Relaxed structures: CuInGa4O8

One point defect at a time was put into CuInGa4O8: Cu-on-Ga antisite; In-on-Ga antisite. The perfect cell has 28 atoms. Its lattice was held, and the atoms relaxed.

A neutral Cu-on-Ga antisite in CuInGa4O8 (F-43m), 28-atom cell, spin-polarized, relaxed in r2SCAN:
28
Lattice="-4.2356 4.2356 0 -4.2356 -4.2356 0 0 0 8.4712" pbc="T T T"
In -4.23 -0.005 0.033
O -3.304 -3.245 0.906
O -0.991 -0.932 0.906
Ga -1.044 1.044 1.037
Cu -3.215 3.215 1.02
O -5.385 -1.208 1.218
O -3.028 1.149 1.218
Cu -2.122 -2.114 2.053
O -1.159 1.159 3.062
Ga -5.281 -1.042 3.202
Ga -3.193 1.046 3.202
O -2.994 2.994 3.198
O -3.288 -0.947 3.297
O -5.187 0.952 3.303
In -4.215 4.215 4.255
O -5.169 -0.948 5.213
O -3.287 0.934 5.213
Ga -3.202 -1.034 5.27
Ga -5.266 1.03 5.276
O -3.04 -3.027 5.414
O -1.208 -1.196 5.414
Cu -2.139 2.139 6.417
O -3.051 -1.184 7.277
O -5.416 1.181 7.288
O -3.331 3.331 7.334
Ga -3.204 -3.198 7.425
Ga -1.037 -1.032 7.425
O -0.96 0.96 7.483

A neutral Cu-on-Ga antisite in CuInGa4O8 (F-43m), 28-atom cell, spin-polarized, relaxed in PBEsol:
28
Lattice="-4.2394 4.2394 0 -4.2394 -4.2394 0 0 0 8.4788" pbc="T T T"
In -4.231 -0.009 0.027
O -3.3 -3.227 0.926
O -1.012 -0.939 0.926
Ga -1.046 1.046 1.035
Cu -3.217 3.217 1.022
O -5.381 -1.21 1.217
O -3.029 1.141 1.217
Cu -2.121 -2.118 2.06
O -1.167 1.167 3.069
O -3.015 3.015 3.134
Ga -5.284 -1.041 3.195
Ga -3.199 1.044 3.195
O -3.281 -0.958 3.297
O -5.201 0.961 3.294
In -4.219 4.219 4.248
O -5.187 -0.953 5.205
O -3.286 0.947 5.205
Ga -3.205 -1.035 5.273
Ga -5.27 1.031 5.278
O -3.043 -3.042 5.425
O -1.197 -1.197 5.425
Cu -2.148 2.148 6.411
O -3.054 -1.185 7.272
O -5.421 1.182 7.295
Ga -3.206 -3.202 7.444
Ga -1.037 -1.034 7.444
O -3.312 3.312 7.429
O -0.959 0.959 7.495

A neutral In-on-Ga antisite in CuInGa4O8 (F-43m), 28-atom cell, spin-polarized, relaxed in r2SCAN:
28
Lattice="-4.2356 4.2356 0 -4.2356 -4.2356 0 0 0 8.4712" pbc="T T T"
O -3.332 -3.146 0.882
O -1.09 -0.904 0.882
Ga -1.047 1.047 1.019
In -3.212 3.212 1.041
O -5.325 -1.205 1.234
O -3.031 1.09 1.234
Cu -6.275 2.039 2.166
O -1.16 1.16 3.057
Ga -5.224 -1.069 3.24
Ga -3.166 0.989 3.24
O -2.995 2.995 3.178
O -3.266 -0.97 3.313
O -5.15 0.915 3.313
In -4.222 4.222 4.275
O -5.165 -0.945 5.197
O -3.291 0.929 5.197
Ga -3.2 -1.035 5.261
Ga -5.261 1.025 5.282
O -3.036 -3.03 5.412
O -1.206 -1.199 5.412
Cu -2.126 2.126 6.357
O -3.067 -1.169 7.239
O -5.438 1.202 7.279
Ga -3.239 -3.154 7.397
Ga -1.081 -0.996 7.397
O -3.361 3.361 7.375
O -0.98 0.98 7.506
In -4.238 0.002 8.448

A neutral In-on-Ga antisite in CuInGa4O8 (F-43m), 28-atom cell, spin-polarized, relaxed in PBEsol:
28
Lattice="-4.2394 4.2394 0 -4.2394 -4.2394 0 0 0 8.4788" pbc="T T T"
O -3.322 -3.147 0.894
O -1.093 -0.918 0.894
Ga -1.044 1.044 1.023
In -3.212 3.212 1.039
O -5.327 -1.207 1.234
O -3.033 1.088 1.234
Cu -6.297 2.058 2.166
O -1.163 1.163 3.058
Ga -5.232 -1.067 3.242
Ga -3.172 0.992 3.242
O -2.999 2.999 3.179
O -3.263 -0.976 3.311
O -5.165 0.926 3.305
In -4.227 4.227 4.277
O -5.178 -0.95 5.208
O -3.289 0.938 5.208
Ga -3.205 -1.035 5.267
Ga -5.267 1.028 5.283
O -3.04 -3.032 5.417
O -1.207 -1.2 5.417
Cu -2.125 2.125 6.361
O -3.069 -1.171 7.248
O -5.443 1.204 7.285
Ga -3.239 -3.161 7.405
Ga -1.079 -1 7.405
O -3.353 3.353 7.375
O -0.983 0.983 7.511
In -4.243 0.003 8.453
